Relaxed structures: Ba3SrMg2Si4O14

A uniaxial stress strained Ba3SrMg2Si4O14 along [010]. Positive strain is tensile. Indices refer to the conventional cell of the ordered crystal (Cm). On the tetragonal axes of the simpler crystal in which Sr and Ba aren't told apart, [010] is of the type <110>. The atoms and the rest of the lattice relaxed, so that the only stress is the imposed one.

Ba3SrMg2Si4O14 (Cm), relaxed in PBEsol (GPAW):
{"group": "Cm", "cell": {"a": 11.516, "b": 11.639, "c": 5.33, "beta": 90.5}, "sites": [["Ba", "2a", 0.1629, 0.5, 0.4871], ["Ba", "4b", 0.0019, 0.1651, 0.5087], ["Mg", "4b", 0.2504, 0.2493, 0.0031], ["O", "2a", 0.005, 0, 0.1408], ["O", "2a", 0.1516, 0, 0.7472], ["O", "2a", 0.3622, 0.5, 0.7391], ["O", "2a", 0.493, 0, 0.8413], ["O", "4b", 0.1122, 0.3086, 0.8268], ["O", "4b", 0.1994, 0.1139, 0.1956], ["O", "4b", 0.3103, 0.3856, 0.181], ["O", "4b", 0.3809, 0.1921, 0.806], ["O", "4b", 0.4909, 0.1353, 0.2564], ["Si", "2a", 0.1455, 0, 0.0513], ["Si", "2a", 0.3653, 0.5, 0.0434], ["Si", "4b", 0.4941, 0.136, 0.9517], ["Sr", "2a", 0.3344, 0, 0.4912]]}

Ba3SrMg2Si4O14 (Cm), +1% uniaxial strain along [010], relaxed in HSE06 (VASP):
{"group": "Cm", "cell": {"a": 11.473, "b": 11.729, "c": 5.335, "beta": 90.47}, "sites": [["Ba", "2a", 0.164, 0.5, 0.4869], ["Ba", "4b", 0.0016, 0.1664, 0.5093], ["Mg", "4b", 0.2503, 0.2493, 0.0038], ["O", "2a", 0.0046, 0, 0.1389], ["O", "2a", 0.1501, 0, 0.7497], ["O", "2a", 0.3629, 0.5, 0.7416], ["O", "2a", 0.4942, 0, 0.8483], ["O", "4b", 0.1115, 0.3096, 0.8307], ["O", "4b", 0.1981, 0.1126, 0.189], ["O", "4b", 0.3106, 0.3869, 0.1746], ["O", "4b", 0.3818, 0.1904, 0.8115], ["O", "4b", 0.4916, 0.1352, 0.2537], ["Si", "2a", 0.144, 0, 0.0502], ["Si", "2a", 0.3659, 0.5, 0.0424], ["Si", "4b", 0.4946, 0.1346, 0.9527], ["Sr", "2a", 0.3338, 0, 0.491]]}

Ba3SrMg2Si4O14 (Cm), +1% uniaxial strain along [010], relaxed in PBEsol (GPAW):
{"group": "Cm", "cell": {"a": 11.491, "b": 11.756, "c": 5.311, "beta": 90.5}, "sites": [["Ba", "2a", 0.1628, 0.5, 0.4872], ["Ba", "4b", 0.0019, 0.1654, 0.5091], ["Mg", "4b", 0.2504, 0.2494, 0.0043], ["O", "2a", 0.005, 0, 0.1431], ["O", "2a", 0.1506, 0, 0.7453], ["O", "2a", 0.3632, 0.5, 0.7375], ["O", "2a", 0.4929, 0, 0.8431], ["O", "4b", 0.1123, 0.3095, 0.827], ["O", "4b", 0.1996, 0.1133, 0.1937], ["O", "4b", 0.3101, 0.3862, 0.1792], ["O", "4b", 0.3807, 0.1914, 0.8063], ["O", "4b", 0.491, 0.135, 0.2579], ["Si", "2a", 0.1454, 0, 0.0506], ["Si", "2a", 0.3653, 0.5, 0.0429], ["Si", "4b", 0.4941, 0.1353, 0.9521], ["Sr", "2a", 0.3344, 0, 0.4909]]}

Ba3SrMg2Si4O14 (Cm), +1% uniaxial strain along [010], relaxed in r2SCAN (VASP):
{"group": "Cm", "cell": {"a": 11.469, "b": 11.726, "c": 5.328, "beta": 90.51}, "sites": [["Ba", "2a", 0.1634, 0.5, 0.4869], ["Ba", "4b", 0.0021, 0.1658, 0.5093], ["Mg", "4b", 0.2504, 0.2493, 0.0041], ["O", "2a", 0.0049, 0, 0.1371], ["O", "2a", 0.1507, 0, 0.7481], ["O", "2a", 0.3628, 0.5, 0.7399], ["O", "2a", 0.4939, 0, 0.8494], ["O", "4b", 0.1116, 0.3096, 0.8321], ["O", "4b", 0.1987, 0.1129, 0.189], ["O", "4b", 0.3108, 0.3867, 0.1744], ["O", "4b", 0.3812, 0.1904, 0.8106], ["O", "4b", 0.4906, 0.1352, 0.2554], ["Si", "2a", 0.1447, 0, 0.0494], ["Si", "2a", 0.3659, 0.5, 0.0415], ["Si", "4b", 0.4941, 0.1348, 0.9534], ["Sr", "2a", 0.3346, 0, 0.4913]]}

Ba3SrMg2Si4O14 (Cm), +2% uniaxial strain along [010], relaxed in HSE06 (VASP):
{"group": "Cm", "cell": {"a": 11.45, "b": 11.845, "c": 5.317, "beta": 90.46}, "sites": [["Ba", "2a", 0.1639, 0.5, 0.4869], ["Ba", "4b", 0.0017, 0.1666, 0.5098], ["Mg", "4b", 0.2504, 0.2493, 0.0049], ["O", "2a", 0.0046, 0, 0.1409], ["O", "2a", 0.1493, 0, 0.7479], ["O", "2a", 0.3637, 0.5, 0.7402], ["O", "2a", 0.4941, 0, 0.8499], ["O", "4b", 0.1117, 0.3104, 0.831], ["O", "4b", 0.1982, 0.1121, 0.1872], ["O", "4b", 0.3105, 0.3875, 0.173], ["O", "4b", 0.3817, 0.1897, 0.812], ["O", "4b", 0.4916, 0.1349, 0.2552], ["Si", "2a", 0.1439, 0, 0.0495], ["Si", "2a", 0.366, 0.5, 0.042], ["Si", "4b", 0.4946, 0.1339, 0.9531], ["Sr", "2a", 0.3338, 0, 0.4906]]}

Ba3SrMg2Si4O14 (Cm), +2% uniaxial strain along [010], relaxed in PBEsol (GPAW):
{"group": "Cm", "cell": {"a": 11.466, "b": 11.872, "c": 5.293, "beta": 90.49}, "sites": [["Ba", "2a", 0.1627, 0.5, 0.4872], ["Ba", "4b", 0.002, 0.1657, 0.5096], ["Mg", "4b", 0.2504, 0.2494, 0.0055], ["O", "2a", 0.005, 0, 0.1454], ["O", "2a", 0.1498, 0, 0.7435], ["O", "2a", 0.3641, 0.5, 0.7361], ["O", "2a", 0.4927, 0, 0.8448], ["O", "4b", 0.1125, 0.3103, 0.8272], ["O", "4b", 0.1997, 0.1127, 0.1918], ["O", "4b", 0.31, 0.3867, 0.1776], ["O", "4b", 0.3806, 0.1906, 0.8067], ["O", "4b", 0.491, 0.1347, 0.2593], ["Si", "2a", 0.1453, 0, 0.0499], ["Si", "2a", 0.3654, 0.5, 0.0426], ["Si", "4b", 0.4941, 0.1346, 0.9524], ["Sr", "2a", 0.3345, 0, 0.4905]]}

Ba3SrMg2Si4O14 (Cm), +2% uniaxial strain along [010], relaxed in r2SCAN (VASP):
{"group": "Cm", "cell": {"a": 11.447, "b": 11.842, "c": 5.309, "beta": 90.51}, "sites": [["Ba", "2a", 0.1633, 0.5, 0.4869], ["Ba", "4b", 0.0021, 0.1661, 0.5097], ["Mg", "4b", 0.2505, 0.2493, 0.0051], ["O", "2a", 0.0049, 0, 0.1392], ["O", "2a", 0.1498, 0, 0.7463], ["O", "2a", 0.3637, 0.5, 0.7382], ["O", "2a", 0.4938, 0, 0.8511], ["O", "4b", 0.1117, 0.3104, 0.8324], ["O", "4b", 0.1988, 0.1123, 0.1873], ["O", "4b", 0.3107, 0.3872, 0.1725], ["O", "4b", 0.3811, 0.1896, 0.811], ["O", "4b", 0.4907, 0.1349, 0.257], ["Si", "2a", 0.1446, 0, 0.0488], ["Si", "2a", 0.366, 0.5, 0.041], ["Si", "4b", 0.4941, 0.1341, 0.9538], ["Sr", "2a", 0.3346, 0, 0.4911]]}

Ba3SrMg2Si4O14 (Cm), +3% uniaxial strain along [010], relaxed in HSE06 (VASP):
{"group": "Cm", "cell": {"a": 11.428, "b": 11.961, "c": 5.299, "beta": 90.45}, "sites": [["Ba", "2a", 0.1639, 0.5, 0.4868], ["Ba", "4b", 0.0017, 0.1668, 0.5102], ["Mg", "4b", 0.2504, 0.2494, 0.0058], ["O", "2a", 0.0046, 0, 0.1427], ["O", "2a", 0.1486, 0, 0.7462], ["O", "2a", 0.3644, 0.5, 0.7387], ["O", "2a", 0.4939, 0, 0.8514], ["O", "4b", 0.1118, 0.3112, 0.8314], ["O", "4b", 0.1983, 0.1115, 0.1854], ["O", "4b", 0.3104, 0.388, 0.1714], ["O", "4b", 0.3816, 0.189, 0.8124], ["O", "4b", 0.4916, 0.1345, 0.2567], ["Si", "2a", 0.1439, 0, 0.0489], ["Si", "2a", 0.366, 0.5, 0.0415], ["Si", "4b", 0.4946, 0.1333, 0.9535], ["Sr", "2a", 0.3338, 0, 0.4902]]}

Ba3SrMg2Si4O14 (Cm), +3% uniaxial strain along [010], relaxed in PBEsol (GPAW):
{"group": "Cm", "cell": {"a": 11.442, "b": 11.988, "c": 5.274, "beta": 90.48}, "sites": [["Ba", "2a", 0.1627, 0.5, 0.4872], ["Ba", "4b", 0.002, 0.1659, 0.51], ["Mg", "4b", 0.2504, 0.2495, 0.0065], ["O", "2a", 0.005, 0, 0.1475], ["O", "2a", 0.149, 0, 0.7418], ["O", "2a", 0.3649, 0.5, 0.7346], ["O", "2a", 0.4926, 0, 0.8464], ["O", "4b", 0.1126, 0.311, 0.8274], ["O", "4b", 0.1998, 0.1122, 0.1901], ["O", "4b", 0.3099, 0.3873, 0.1759], ["O", "4b", 0.3804, 0.19, 0.807], ["O", "4b", 0.491, 0.1344, 0.2608], ["Si", "2a", 0.1453, 0, 0.0494], ["Si", "2a", 0.3655, 0.5, 0.0422], ["Si", "4b", 0.494, 0.134, 0.9527], ["Sr", "2a", 0.3345, 0, 0.4901]]}

Ba3SrMg2Si4O14 (Cm), +3% uniaxial strain along [010], relaxed in r2SCAN (VASP):
{"group": "Cm", "cell": {"a": 11.425, "b": 11.958, "c": 5.29, "beta": 90.51}, "sites": [["Ba", "2a", 0.1633, 0.5, 0.4868], ["Ba", "4b", 0.0021, 0.1663, 0.5101], ["Mg", "4b", 0.2505, 0.2494, 0.0061], ["O", "2a", 0.0049, 0, 0.1412], ["O", "2a", 0.149, 0, 0.7446], ["O", "2a", 0.3645, 0.5, 0.7366], ["O", "2a", 0.4937, 0, 0.8527], ["O", "4b", 0.1118, 0.3112, 0.8327], ["O", "4b", 0.1989, 0.1117, 0.1856], ["O", "4b", 0.3106, 0.3878, 0.1708], ["O", "4b", 0.3809, 0.1888, 0.8114], ["O", "4b", 0.4907, 0.1346, 0.2585], ["Si", "2a", 0.1445, 0, 0.0483], ["Si", "2a", 0.3661, 0.5, 0.0405], ["Si", "4b", 0.4941, 0.1335, 0.9542], ["Sr", "2a", 0.3346, 0, 0.4909]]}

Ba3SrMg2Si4O14 (Cm), +3% uniaxial strain along [010], other dimensions held, relaxed in HSE06 (VASP):
{"group": "Cm", "cell": {"a": 11.496, "b": 11.961, "c": 5.353, "beta": 90.47}, "sites": [["Ba", "2a", 0.1642, 0.5, 0.4864], ["Ba", "4b", 0.0014, 0.1671, 0.5102], ["Mg", "4b", 0.2504, 0.2494, 0.005], ["O", "2a", 0.0045, 0, 0.1417], ["O", "2a", 0.1486, 0, 0.749], ["O", "2a", 0.3642, 0.5, 0.7414], ["O", "2a", 0.4941, 0, 0.8505], ["O", "4b", 0.1114, 0.3109, 0.8324], ["O", "4b", 0.1979, 0.1115, 0.1847], ["O", "4b", 0.3107, 0.3881, 0.1709], ["O", "4b", 0.3822, 0.1893, 0.8144], ["O", "4b", 0.492, 0.1343, 0.254], ["Si", "2a", 0.1434, 0, 0.0491], ["Si", "2a", 0.3663, 0.5, 0.0418], ["Si", "4b", 0.4948, 0.1333, 0.9534], ["Sr", "2a", 0.3332, 0, 0.4899]]}

Ba3SrMg2Si4O14 (Cm), +3% uniaxial strain along [010], other dimensions held, relaxed in PBEsol (GPAW):
{"group": "Cm", "cell": {"a": 11.516, "b": 11.988, "c": 5.33, "beta": 90.5}, "sites": [["Ba", "2a", 0.1631, 0.5, 0.4869], ["Ba", "4b", 0.0016, 0.1662, 0.5099], ["Mg", "4b", 0.2504, 0.2495, 0.0057], ["O", "2a", 0.0049, 0, 0.1465], ["O", "2a", 0.149, 0, 0.7447], ["O", "2a", 0.3647, 0.5, 0.7375], ["O", "2a", 0.4928, 0, 0.8451], ["O", "4b", 0.1122, 0.3107, 0.8285], ["O", "4b", 0.1994, 0.1121, 0.1894], ["O", "4b", 0.3102, 0.3874, 0.1754], ["O", "4b", 0.3811, 0.1903, 0.8092], ["O", "4b", 0.4915, 0.1341, 0.258], ["Si", "2a", 0.1447, 0, 0.0496], ["Si", "2a", 0.3658, 0.5, 0.0425], ["Si", "4b", 0.4943, 0.1339, 0.9526], ["Sr", "2a", 0.3338, 0, 0.4898]]}

Ba3SrMg2Si4O14 (Cm), +3% uniaxial strain along [010], other dimensions held, relaxed in r2SCAN (VASP):
{"group": "Cm", "cell": {"a": 11.493, "b": 11.958, "c": 5.347, "beta": 90.52}, "sites": [["Ba", "2a", 0.1637, 0.5, 0.4866], ["Ba", "4b", 0.0018, 0.1666, 0.51], ["Mg", "4b", 0.2504, 0.2494, 0.0053], ["O", "2a", 0.0048, 0, 0.1403], ["O", "2a", 0.1491, 0, 0.7474], ["O", "2a", 0.3643, 0.5, 0.7395], ["O", "2a", 0.4939, 0, 0.8515], ["O", "4b", 0.1115, 0.3109, 0.8337], ["O", "4b", 0.1984, 0.1117, 0.1848], ["O", "4b", 0.3108, 0.3879, 0.1703], ["O", "4b", 0.3815, 0.1891, 0.8135], ["O", "4b", 0.4911, 0.1342, 0.2557], ["Si", "2a", 0.144, 0, 0.0484], ["Si", "2a", 0.3663, 0.5, 0.0407], ["Si", "4b", 0.4943, 0.1334, 0.9541], ["Sr", "2a", 0.334, 0, 0.4905]]}
